Relaxed structures: BiSbSeTe2

In a sheet of BiSbSeTe2, every Bi atom was replaced by Ga, As or In. Each began in the structure of BiSbSeTe2, and the atoms and the in-plane lattice relaxed within its symmetry.

A sheet of GaSbSeTe2, unstable to distortion according to a learned potential, relaxed in PBEsol (GPAW):
5
Lattice="3.9736 0 0 -1.9868 3.4412 0 0 0 19.8643" pbc="T T F"
Se 1.987 1.147 6.635
Ga 0 2.294 7.781
Te 0 0 9.719
Sb 1.987 1.147 11.739
Te 0 2.294 13.566

A sheet of InSbSeTe2, relaxed in PBEsol (GPAW):
5
Lattice="4.1277 0 0 -2.0639 3.5747 0 0 0 20.0811" pbc="T T F"
Se 2.064 1.192 6.654
In 0 2.383 7.915
Te 0 0 9.892
Sb 2.064 1.192 11.889
Te 0 2.383 13.627

A sheet of InSbSeTe2, held on the lattice of BiSbSeTe2, relaxed in PBEsol (GPAW):
5
Lattice="4.2082 0 0 -2.1041 3.6444 0 0 0 20.3153" pbc="T T F"
Se 2.104 1.215 6.844
In 0 2.43 8.066
Te 0 0 10.018
Sb 2.104 1.215 11.97
Te 0 2.43 13.664
